Relaxed structures: GaAl3N4

In GaAl3N4, every Al atom was replaced by Sc or In. Each began in the structure of GaAl3N4, and the atoms and the lattice relaxed within its symmetry.

GaSc3N4 (Pm), relaxed in PBE (VASP):
{"group": "Pm", "cell": {"a": 4.544, "b": 3.622, "c": 6.363, "beta": 90.02}, "sites": [["Ga", "1a", 0.542, 0, 0.6628], ["N", "1a", 0.0779, 0, 0.6669], ["N", "1a", 0.5644, 0, 0.3443], ["N", "1b", 0.0629, 0.5, 0.166], ["N", "1b", 0.5659, 0.5, 0.8242], ["Sc", "1a", 0.057, 0, 0.3415], ["Sc", "1b", 0.0554, 0.5, 0.8281], ["Sc", "1b", 0.5581, 0.5, 0.1664]]}
